Relaxed structures: MnSnSb2O8

One point defect at a time was put into MnSnSb2O8: Mn-on-Sb antisite; Sn-on-Sb antisite; O interstitial. The perfect cell has 24 atoms. Its lattice was held, and the atoms relaxed.

A neutral Mn-on-Sb antisite in MnSnSb2O8 (Cmmm), 24-atom cell, spin-polarized, not the ground state, relaxed in r2SCAN:
24
Lattice="6.5811 0 0 0 -6.8516 0 3.2906 3.4258 -6.32" pbc="T T T"
Mn 3.291 -3.426 -6.267
O 6.581 -2.13 -6.283
O 6.581 2.13 -6.283
O 4.58 -3.426 -4.814
Mn 6.581 -3.426 -4.793
O 8.582 -3.426 -4.814
Sb 3.291 0 -4.768
O 5.259 0 -4.714
O 7.903 0 -4.714
O 6.581 -4.72 -3.166
Sn 3.291 -3.426 -3.212
O 6.581 -2.131 -3.166
O 3.291 -1.27 -3.131
Sn 6.581 0 -3.144
O 3.291 1.27 -3.131
O 1.988 -3.426 -1.625
O 4.594 -3.426 -1.625
Sb 6.581 -3.426 -1.626
O 1.287 0 -1.518
Sb 3.291 0 -1.479
O 5.294 0 -1.518
O 6.581 -4.695 -0.015
Mn 3.291 -3.426 -0.017
O 6.581 -2.157 -0.015

A neutral Mn-on-Sb antisite in MnSnSb2O8 (Cmmm), 24-atom cell, spin-polarized, not the ground state, relaxed in PBEsol:
24
Lattice="6.5939 0 0 0 -6.8203 0 3.297 3.4102 -6.357" pbc="T T T"
Mn 3.297 -3.41 -6.297
O 6.594 -2.116 -6.282
O 6.594 2.116 -6.282
O 4.581 -3.41 -4.863
O 8.607 -3.41 -4.863
Mn 6.594 -3.41 -4.822
Sb 3.297 0 -4.802
O 5.298 0 -4.789
O 7.89 0 -4.789
O 6.594 -4.686 -3.213
Sn 3.297 -3.41 -3.237
O 6.594 -2.135 -3.213
O 3.297 -1.267 -3.151
Sn 6.594 0 -3.169
O 3.297 1.267 -3.151
O 2.018 -3.41 -1.591
O 4.576 -3.41 -1.591
Sb 6.594 -3.41 -1.635
O 1.272 0 -1.515
Sb 3.297 0 -1.465
O 5.322 0 -1.515
O 6.594 -4.71 -0.019
Mn 3.297 -3.41 -0.011
O 6.594 -2.11 -0.019

A neutral Mn-on-Sb antisite in MnSnSb2O8 (Cmmm), 24-atom cell, spin-polarized, not the ground state, relaxed in r2SCAN+rVV10:
24
Lattice="6.5675 0 0 0 -6.8033 0 3.2838 3.4016 -6.319" pbc="T T T"
Mn 3.284 -3.402 -6.265
O 6.568 -2.097 -6.288
O 6.568 2.097 -6.288
O 4.571 -3.402 -4.818
Mn 6.568 -3.402 -4.79
O 8.564 -3.402 -4.818
Sb 3.284 0 -4.764
O 5.246 0 -4.712
O 7.889 0 -4.712
O 6.568 -4.692 -3.164
Sn 3.284 -3.402 -3.214
O 6.568 -2.112 -3.164
O 3.284 -1.264 -3.129
Sn 6.568 0 -3.143
O 3.284 1.264 -3.129
O 1.981 -3.402 -1.627
O 4.586 -3.402 -1.627
Sb 6.567 -3.402 -1.625
O 1.284 0 -1.514
Sb 3.284 0 -1.475
O 5.283 0 -1.514
O 6.568 -4.672 -0.013
Mn 3.284 -3.402 -0.021
O 6.568 -2.132 -0.013

A neutral Sn-on-Sb antisite in MnSnSb2O8 (Cmmm), 24-atom cell, spin-polarized, not the ground state, relaxed in r2SCAN:
24
Lattice="6.5811 0 0 0 -6.8516 0 3.2906 3.4258 -6.32" pbc="T T T"
Mn 3.291 -3.426 -6.296
O 4.545 -3.426 -4.779
Sn 6.581 -3.426 -4.782
O 8.618 -3.426 -4.779
Sb 3.291 0 -4.761
O 5.254 0 -4.685
O 7.909 0 -4.685
Sn 3.291 -3.426 -3.177
O 6.581 -4.74 -3.124
O 6.581 -2.112 -3.124
O 3.291 -1.278 -3.141
Sn 6.581 0 -3.133
O 3.291 1.278 -3.141
O 1.963 -3.426 -1.639
O 4.618 -3.426 -1.639
Sb 6.581 -3.426 -1.576
O 1.289 0 -1.533
Sb 3.291 0 -1.529
O 5.292 0 -1.533
O 3.291 -5.534 -0.065
O 3.291 -1.318 -0.065
O 0 -4.689 0
Mn 3.291 -3.426 -0.012
O 0 -2.162 0

A neutral Sn-on-Sb antisite in MnSnSb2O8 (Cmmm), 24-atom cell, spin-polarized, not the ground state, relaxed in PBEsol:
24
Lattice="6.5939 0 0 0 -6.8203 0 3.297 3.4102 -6.357" pbc="T T T"
Mn 3.297 -3.41 -6.333
O 4.542 -3.41 -4.83
Sn 6.594 -3.41 -4.811
O 8.646 -3.41 -4.83
Sb 3.297 0 -4.799
O 5.291 0 -4.752
O 7.897 0 -4.752
Sn 3.297 -3.41 -3.197
O 3.297 -1.275 -3.161
Sn 6.594 0 -3.154
O 3.297 1.275 -3.161
O 6.594 -4.716 -3.147
O 6.594 -2.105 -3.147
O 1.992 -3.41 -1.613
O 4.601 -3.41 -1.613
Sb 6.594 -3.41 -1.577
O 1.275 0 -1.519
Sb 3.297 0 -1.529
O 5.319 0 -1.519
O 3.297 -5.475 -0.053
O 3.297 -1.345 -0.053
O 6.594 -4.696 -0.004
Mn 3.297 -3.41 -0.013
O 6.594 -2.125 -0.004

A neutral Sn-on-Sb antisite in MnSnSb2O8 (Cmmm), 24-atom cell, spin-polarized, not the ground state, relaxed in r2SCAN+rVV10:
24
Lattice="6.5675 0 0 0 -6.8033 0 3.2838 3.4016 -6.319" pbc="T T T"
Mn 3.284 -3.402 -6.296
O 4.541 -3.402 -4.772
Sn 6.568 -3.402 -4.779
O 8.594 -3.402 -4.772
Sb 3.284 0 -4.762
O 5.244 0 -4.69
O 7.891 0 -4.69
Sn 3.284 -3.402 -3.176
O 6.567 -4.709 -3.12
O 6.567 -2.094 -3.12
O 3.284 -1.272 -3.144
Sn 6.568 0 -3.134
O 3.284 1.272 -3.144
O 1.96 -3.402 -1.634
O 4.607 -3.402 -1.634
Sb 6.568 -3.402 -1.573
O 1.292 0 -1.539
Sb 3.284 0 -1.531
O 5.275 0 -1.539
O 3.284 -5.484 -0.064
O 3.284 -1.319 -0.064
O 0 -4.664 0
Mn 3.284 -3.402 -0.013
O 0 -2.139 0

A neutral O interstitial in MnSnSb2O8 (Cmmm), 24-atom cell, spin-polarized, not the ground state, relaxed in r2SCAN:
25
Lattice="6.5811 0 0 0 -6.8516 0 3.2906 3.4258 -6.32" pbc="T T T"
Mn 9.763 -3.373 -6.281
Mn 6.612 0.053 -6.305
O 6.576 2.18 -6.264
O 6.536 -2.112 -6.175
Sb 3.312 0.099 -4.849
O 4.577 -3.652 -4.691
Sb 6.522 -3.472 -4.697
O 5.288 0.159 -4.748
O 8.492 -3.476 -4.641
O 7.94 -0.004 -4.642
O 3.76 -1.453 -3.653
O 6.542 -4.751 -3.133
Sn 3.252 -3.57 -3.133
O 6.542 -2.148 -3.133
Sn 6.542 -0.018 -3.133
O 3.252 1.203 -3.133
O 2.744 -1.453 -2.613
O 1.927 -3.652 -1.574
O 4.593 -3.476 -1.624
Sb 6.563 -3.472 -1.568
O 5.144 -0.004 -1.623
O 1.216 0.159 -1.517
Sb 3.192 0.099 -1.416
O 6.548 -2.112 -0.09
O 6.508 -4.672 -0.001

A neutral O interstitial in MnSnSb2O8 (Cmmm), 24-atom cell, spin-polarized, not the ground state, relaxed in PBEsol:
25
Lattice="6.5939 0 0 0 -6.8203 0 3.297 3.4102 -6.357" pbc="T T T"
O 9.814 -1.277 -6.351
Mn 9.798 -3.368 -6.322
Mn 6.609 0.042 -6.337
O 6.593 2.133 -6.308
O 6.547 -2.071 -6.198
Sb 3.313 0.11 -4.887
O 4.563 -3.633 -4.753
O 5.327 0.143 -4.82
Sb 6.539 -3.464 -4.734
O 8.545 -3.457 -4.719
O 7.923 0.01 -4.712
O 3.793 -1.427 -3.648
O 6.555 -4.739 -3.151
Sn 3.258 -3.546 -3.151
O 6.555 -2.148 -3.151
Sn 6.555 -0.033 -3.151
O 3.258 1.203 -3.151
O 2.723 -1.427 -2.654
O 4.565 -3.457 -1.583
Sb 6.571 -3.464 -1.568
O 5.187 0.01 -1.59
O 1.953 -3.633 -1.549
O 1.189 0.143 -1.482
Sb 3.203 0.11 -1.415
O 6.563 -2.071 -0.104

A neutral O interstitial in MnSnSb2O8 (Cmmm), 24-atom cell, spin-polarized, not the ground state, relaxed in r2SCAN+rVV10:
25
Lattice="6.5675 0 0 0 -6.8033 0 3.2838 3.4016 -6.319" pbc="T T T"
Mn 9.74 -3.35 -6.28
O 9.777 -1.244 -6.316
Mn 6.601 0.052 -6.303
O 6.564 2.158 -6.267
O 6.52 -2.088 -6.171
Sb 3.306 0.103 -4.849
O 5.279 0.16 -4.75
O 4.567 -3.634 -4.692
Sb 6.508 -3.45 -4.698
O 8.474 -3.451 -4.642
O 7.926 -0.003 -4.641
O 3.762 -1.441 -3.646
O 6.529 -4.722 -3.132
Sn 3.245 -3.54 -3.132
O 6.529 -2.132 -3.132
Sn 6.529 -0.021 -3.132
O 3.245 1.196 -3.132
O 2.728 -1.441 -2.618
O 1.923 -3.634 -1.572
O 4.584 -3.451 -1.622
Sb 6.55 -3.45 -1.566
O 5.132 -0.003 -1.623
O 1.211 0.16 -1.514
Sb 3.184 0.103 -1.416
O 6.537 -2.088 -0.094
